Relaxed structures: NiCuAl

The amount of Ge in NiCuAl was varied, by putting it in place of one Al atom in cells of 27 and 12 atoms. In each cell the atoms and the lattice relaxed.

Ge substituting for Al in NiCuAl (P3m1), 11.1% Ge, relaxed in PBEsol (GPAW):
{"group": "R3m", "cell": {"a": 7.962, "c": 17.91}, "sites": [["Al", "3a", 0, 0, 0.3301], ["Al", "3a", 0, 0, 0.664], ["Al", "18c", 0.0002, 0.3338, 0.9966], ["Cu", "9b", 0.2216, 0.4432, 0.7793], ["Cu", "9b", 0.2217, 0.4433, 0.4462], ["Cu", "9b", 0.2219, 0.1109, 0.446], ["Ge", "3a", 0, 0, 0.9943], ["Ni", "9b", 0.1076, 0.5538, 0.5571], ["Ni", "9b", 0.1104, 0.2208, 0.558], ["Ni", "9b", 0.1111, 0.5555, 0.8907]]}

Ge substituting for Al in NiCuAl (P3m1), 25% Ge, relaxed in PBEsol (GPAW):
{"group": "P3m1", "cell": {"a": 5.312, "c": 5.974}, "sites": [["Al", "3d", 0.0008, 0.5004, 0.3425], ["Cu", "1b", "1/3", "2/3", 0.9963], ["Cu", "3d", 0.3364, 0.1682, 0.9939], ["Ge", "1a", 0, 0, 0.349], ["Ni", "1c", "2/3", "1/3", 0.6593], ["Ni", "3d", 0.1685, 0.3369, 0.6621]]}
